Relaxed structures: ZnCdSn4O6

In ZnCdSn4O6, every Sn atom was replaced by Mg, Cu or Pb. Each began in the structure of ZnCdSn4O6, and the atoms and the lattice relaxed within its symmetry.

ZnCdPb4O6 (Cm), held on the lattice of ZnCdSn4O6, relaxed in PBE (VASP):
{"group": "Cm", "cell": {"a": 9.933, "b": 5.517, "c": 8.63, "beta": 113.04}, "sites": [["Cd", "2a", 0.4125, 0.5, 0.1659], ["O", "4b", 0.134, 0.2503, 0.6529], ["O", "4b", 0.2537, 0.2399, 0.9945], ["O", "4b", 0.3799, 0.2453, 0.3528], ["Pb", "2a", 0.0774, 0.5, 0.8335], ["Pb", "2a", 0.0832, 0.5, 0.4207], ["Pb", "2a", 0.2053, 0, 0.1815], ["Pb", "2a", 0.4271, 0.5, 0.5797], ["Zn", "2a", 0.2594, 0, 0.8184]]}
